Relaxed structures: Hf3Si2

In Hf3Si2, one Hf atom in 18 (6-fold site) was replaced by Na or Y. All runs used one cell of 30 atoms, in which the atoms and the lattice relaxed.

Na substituting for Hf (6-fold site) in Hf3Si2 (P4/mbm), 1 in 18, relaxed in r2SCAN (VASP):
{"group": "Amm2", "cell": {"a": 11.074, "b": 9.847, "c": 9.933}, "sites": [["Hf", "2a", 0, 0, 0.3252], ["Hf", "4c", 0.3349, 0, 0.3264], ["Hf", "4c", 0.3351, 0, 0.6732], ["Hf", "4d", 0, 0.1734, 0.0005], ["Hf", "4e", 0.5, 0.2494, 0.7506], ["Hf", "8f", 0.1701, 0.2494, 0.2504], ["Hf", "8f", 0.3342, 0.173, 0.0007], ["Na", "2a", 0, 0, 0.6746], ["Si", "2b", 0.5, 0, 0.1235], ["Si", "2b", 0.5, 0, 0.876], ["Si", "4c", 0.1683, 0, 0.1241], ["Si", "4c", 0.1704, 0, 0.8787], ["Si", "4e", 0.5, 0.1238, 0.5009], ["Si", "8f", 0.1708, 0.125, 0.4969]]}

Na substituting for Hf (6-fold site) in Hf3Si2 (P4/mbm), 1 in 18, relaxed in PBEsol (VASP):
{"group": "Amm2", "cell": {"a": 10.916, "b": 9.834, "c": 9.901}, "sites": [["Hf", "2a", 0, 0, 0.3242], ["Hf", "4c", 0.3345, 0, 0.674], ["Hf", "4c", 0.3349, 0, 0.3259], ["Hf", "4d", 0, 0.1745, 0.0006], ["Hf", "4e", 0.5, 0.2495, 0.7507], ["Hf", "8f", 0.1695, 0.2492, 0.2504], ["Hf", "8f", 0.3342, 0.1735, 0.0006], ["Na", "2a", 0, 0, 0.6735], ["Si", "2b", 0.5, 0, 0.1237], ["Si", "2b", 0.5, 0, 0.8761], ["Si", "4c", 0.1684, 0, 0.124], ["Si", "4c", 0.1695, 0, 0.8784], ["Si", "4e", 0.5, 0.1239, 0.5014], ["Si", "8f", 0.171, 0.1252, 0.4971]]}

Y substituting for Hf (6-fold site) in Hf3Si2 (P4/mbm), 1 in 18, relaxed in r2SCAN (VASP):
{"group": "Amm2", "cell": {"a": 11.086, "b": 9.887, "c": 9.944}, "sites": [["Hf", "2a", 0, 0, 0.3242], ["Hf", "4c", 0.3341, 0, 0.673], ["Hf", "4c", 0.3357, 0, 0.3265], ["Hf", "4d", 0, 0.1728, 0.0009], ["Hf", "4e", 0.5, 0.2499, 0.7504], ["Hf", "8f", 0.1729, 0.2491, 0.2498], ["Hf", "8f", 0.3359, 0.1732, 0.0006], ["Si", "2b", 0.5, 0, 0.1236], ["Si", "2b", 0.5, 0, 0.8759], ["Si", "4c", 0.1684, 0, 0.1247], ["Si", "4c", 0.1724, 0, 0.8804], ["Si", "4e", 0.5, 0.1234, 0.4999], ["Si", "8f", 0.1701, 0.1254, 0.4968], ["Y", "2a", 0, 0, 0.6761]]}

Y substituting for Hf (6-fold site) in Hf3Si2 (P4/mbm), 1 in 18, relaxed in PBEsol (VASP):
{"group": "Amm2", "cell": {"a": 10.917, "b": 9.867, "c": 9.917}, "sites": [["Hf", "2a", 0, 0, 0.3238], ["Hf", "4c", 0.3341, 0, 0.6736], ["Hf", "4c", 0.3353, 0, 0.3257], ["Hf", "4d", 0, 0.1735, 0.0007], ["Hf", "4e", 0.5, 0.2499, 0.7504], ["Hf", "8f", 0.172, 0.2492, 0.2498], ["Hf", "8f", 0.3355, 0.1739, 0.0007], ["Si", "2b", 0.5, 0, 0.1237], ["Si", "2b", 0.5, 0, 0.8759], ["Si", "4c", 0.1682, 0, 0.1246], ["Si", "4c", 0.172, 0, 0.88], ["Si", "4e", 0.5, 0.1235, 0.5002], ["Si", "8f", 0.1696, 0.1251, 0.497], ["Y", "2a", 0, 0, 0.6765]]}
